Orthorhombic PInO3 from first principles

This crystal was modelled from BiInO3 (Pnma) by replacing Bi by P.

How was it computed?
VASP relaxed the cell in r2SCAN, with PBE PAW potentials (O, P, In_d), a 520 eV cutoff, Gaussian smearing of 0.02 eV. That geometry also served for the hybrid HSE06 (VASP). A copy was also relaxed with PBEsol (VASP).

Computing times, on virtual CPUs of a shared Intel Xeon server
Method | k-points | One run
r2SCAN (VASP) | 4×3×5 | 4.2 min on 2 CPUs
PBEsol (VASP) | 4×3×5 | 3 min on 2 CPUs
mBJ (VASP) | 4×3×5 | 5.3 min on 2 CPUs
Hartree-Fock (VASP) | 3×2×3 | 11 min on 16 CPUs
HSE06 (VASP) | 3×2×3 | 5.5 min on 16 CPUs
One run is the wall time to compute the 20-atom cell from scratch, at fixed geometry with those k-points, plus any analysis of its bands, orbitals and charges, which differs between methods.

The formation energy's elemental references include orthorhombic P.

Where are the atoms?
The crystal is orthorhombic (Pnma). Its primitive cell in fractional coordinates:
a, b, c = 6.34, 7.793, 4.907 Å; α, β, γ = 90°, 90°, 90°
O 0.4344 0.25 0.6994
O 0.5656 0.75 0.3006
O 0.0656 0.75 0.1994
O 0.9344 0.25 0.8006
O 0.186 0.5837 0.6156
O 0.814 0.4163 0.3844
O 0.314 0.4163 0.1156
O 0.686 0.5837 0.8844
O 0.686 0.9163 0.8844
O 0.314 0.0837 0.1156
O 0.814 0.0837 0.3844
O 0.186 0.9163 0.6156
In 0 0 0
In 0.5 0 0.5
In 0.5 0.5 0.5
In 0 0.5 0
P 0.9501 0.25 0.4699
P 0.0499 0.75 0.5301
P 0.5499 0.75 0.9699
P 0.4501 0.25 0.0301

What does the calculation predict?
Property | r2SCAN | HSE06 | PBEsol
Band gap (eV) | 2.34 | 3.10 | 1.85
Formation energy (eV/atom) | −1.820 | n/a | −1.690
Volume per atom (Å³) | 12.12 | n/a | 12.07
Bulk modulus (GPa) | 115 | n/a | 106

In r2SCAN the gap is indirect; the valence edge is mainly O p and P p. Hartree-Fock typically makes a semiconductor's gap 5.9 eV too wide. Hartree-Fock in the program VASP disagrees on the band gap, giving 10.61 eV.

What is known of its stability?
At 0 K, PBEsol finds no imaginary vibration at the zone centre.